Orthorhombic BaFeO2 from first principles

This crystal was modelled from BaNiO2 (Cmcm) by replacing Ni by Fe.

r2SCAN: meta-GGA DFT (our DFT code), gave the structure
PBEsol: plane-wave DFT (our DFT code), relaxed for itself

Computing times, on virtual CPUs of a shared AMD EPYC server
Method | k-points | One run
r2SCAN (our DFT code) | 7×7×8 | 2.5 min on 1 CPU
r2SCAN (VASP) | 7×7×8 | not given
PBEsol (our DFT code) | 7×7×8 | 82 s on 1 CPU
r2SCAN+rVV10 (our DFT code) | 7×7×8 | 62 s on 1 CPU
HSE06 (our DFT code) | 7×7×8 | 75 s on 12 CPUs
One run is the wall time to compute the 8-atom cell from scratch, at fixed geometry with those k-points, plus any analysis of its bands, orbitals and charges, which differs between methods.

A machine-learned potential finds that this structure, once disturbed, distorts and gains at least 8 meV per atom. r2SCAN tends to overstate a metal's moments. r2SCAN often misses the gap of magnetic compounds like this one. The density of states is a broadened average over interpolated bands, and can be 20% or more from the value at the Fermi level itself. Bulk BaFeO2 (BaFeO2) was computed with parallel spins. At its relaxed geometry under PBEsol, the lower of two antiparallel starts ends within 15 meV per magnetic atom, so the true order is left open. That test may not hold for r2SCAN, which finds much larger moments. A review of the runs doubts the spin moment per atom and density of states from r2SCAN (our DFT code), as the run may have ended in a false, metastable or unconverged electronic or spin state.

The crystal is orthorhombic (Cmcm). Its primitive cell in POSCAR format:
BaFeO2
1.0
2.8833 -4.7239 0
2.8833 4.7239 0
0 0 4.6401
O Fe Ba
4 2 2
Direct
0.138 0.3048 0.75
0.862 0.6952 0.25
0.3048 0.138 0.25
0.6952 0.862 0.75
0 0 0.5
0 0 0
0.656 0.344 0.75
0.344 0.656 0.25

At 0 K, the machine-learned potential PET-OMat-S finds it unstable, with imaginary vibration at the zone centre (down to 47i cm⁻¹).

Property | Method and value
Formation energy (eV/atom) | r2SCAN gives −2.085, PBEsol gives −1.988
Spin moment per atom (μB) | r2SCAN gives 0.50, PBEsol gives 0.41
Volume per atom (Å³) | r2SCAN gives 15.80, PBEsol gives 15.00
Density of states within 0.4 eV of E_F (states/eV per atom) | r2SCAN gives 0.31, PBEsol gives 0.49

It has no band gap in r2SCAN, and the states at the Fermi level are mainly Fe d. In VASP, r2SCAN converged to another spin state. The machine-learned potential PET-OMat-S disagrees on the volume per atom, giving 17.75 Å³. r2SCAN+rVV10 in our DFT code disagrees on the spin moment per atom, giving 0.72 μB. The hybrid HSE06 in the program VASP has no result, as it failed a test of convergence. PBEsol+DMFT in the program w2dynamics has no result, as its moments came out too far above those with which the cell was relaxed.